Relaxed structures: CaNi2Ga2

In CaNi2Ga2, a fraction x of the Ga atoms was replaced by Al. Every composition used one cell of 10 atoms with 4 of these sites, and the atoms and the lattice relaxed.

CaNi2Ga2 (Fmmm), relaxed in PBEsol (VASP):
{"group": "Fmmm", "cell": {"a": 5.733, "b": 5.74, "c": 9.833}, "sites": [["Ca", "4a", 0, 0, 0], ["Ga", "8f", 0.25, 0.25, 0.25], ["Ni", "8i", 0, 0, 0.3823]]}

CaNi2AlGa (F222), relaxed in PBEsol (VASP):
{"group": "F222", "cell": {"a": 5.65, "b": 5.657, "c": 10.134}, "sites": [["Al", "4d", 0.25, 0.25, 0.75], ["Ca", "4a", 0, 0, 0], ["Ga", "4c", 0.25, 0.25, 0.25], ["Ni", "8g", 0, 0, 0.3849]]}

Ca2Ni4Al3Ga (C222), relaxed in PBEsol (VASP):
{"group": "C222", "cell": {"a": 5.65, "b": 10.195, "c": 5.641}, "sites": [["Al", "2a", 0, 0, 0], ["Al", "2b", 0, 0.5, 0], ["Al", "2d", 0, 0, 0.5], ["Ca", "4k", 0.25, 0.25, 0.7493], ["Ga", "2c", 0, 0.5, 0.5], ["Ni", "8l", 0.2497, 0.1351, 0.2491]]}

CaNi2Al2 (Fmmm), relaxed in PBEsol (VASP):
{"group": "Fmmm", "cell": {"a": 5.632, "b": 5.641, "c": 10.257}, "sites": [["Al", "8f", 0.25, 0.25, 0.25], ["Ca", "4a", 0, 0, 0], ["Ni", "8i", 0, 0, 0.3854]]}
